Relaxed structures: ScSbGe2Te2

Biaxial strain was applied to ScSbGe2Te2 in the (001) plane. Positive strain is tensile. Indices refer to the conventional cell of the ordered crystal (P4mm). The atoms and the rest of the lattice relaxed, so that the only stress is the imposed one.

ScSbGe2Te2 (P4mm), -1% biaxial strain in the (001) plane, relaxed in PBEsol (VASP):
{"group": "P4mm", "cell": {"a": 3.875, "c": 9.155}, "sites": [["Ge", "2c", 0, 0.5, 0.987], ["Sb", "1b", 0.5, 0.5, 0.2287], ["Sc", "1a", 0, 0, 0.7471], ["Te", "1a", 0, 0, 0.402], ["Te", "1b", 0.5, 0.5, 0.6481]]}

ScSbGe2Te2 (P4mm), -0.5% biaxial strain in the (001) plane, relaxed in PBEsol (VASP):
{"group": "P4mm", "cell": {"a": 3.894, "c": 9.108}, "sites": [["Ge", "2c", 0, 0.5, 0.987], ["Sb", "1b", 0.5, 0.5, 0.229], ["Sc", "1a", 0, 0, 0.7462], ["Te", "1a", 0, 0, 0.4021], ["Te", "1b", 0.5, 0.5, 0.6486]]}

ScSbGe2Te2 (P4mm), +0.5% biaxial strain in the (001) plane, relaxed in PBEsol (VASP):
{"group": "P4mm", "cell": {"a": 3.934, "c": 9.026}, "sites": [["Ge", "2c", 0, 0.5, 0.987], ["Sb", "1b", 0.5, 0.5, 0.2294], ["Sc", "1a", 0, 0, 0.7448], ["Te", "1a", 0, 0, 0.4021], ["Te", "1b", 0.5, 0.5, 0.6497]]}

ScSbGe2Te2 (P4mm), +1% biaxial strain in the (001) plane, relaxed in PBEsol (VASP):
{"group": "P4mm", "cell": {"a": 3.953, "c": 8.988}, "sites": [["Ge", "2c", 0, 0.5, 0.987], ["Sb", "1b", 0.5, 0.5, 0.2298], ["Sc", "1a", 0, 0, 0.7439], ["Te", "1a", 0, 0, 0.4017], ["Te", "1b", 0.5, 0.5, 0.6505]]}

ScSbGe2Te2 (P4mm), +1% biaxial strain in the (001) plane, other dimensions held, relaxed in PBEsol (VASP):
{"group": "P4mm", "cell": {"a": 3.953, "c": 9.066}, "sites": [["Ge", "2c", 0, 0.5, 0.9871], ["Sb", "1b", 0.5, 0.5, 0.2289], ["Sc", "1a", 0, 0, 0.7443], ["Te", "1a", 0, 0, 0.4017], ["Te", "1b", 0.5, 0.5, 0.6509]]}
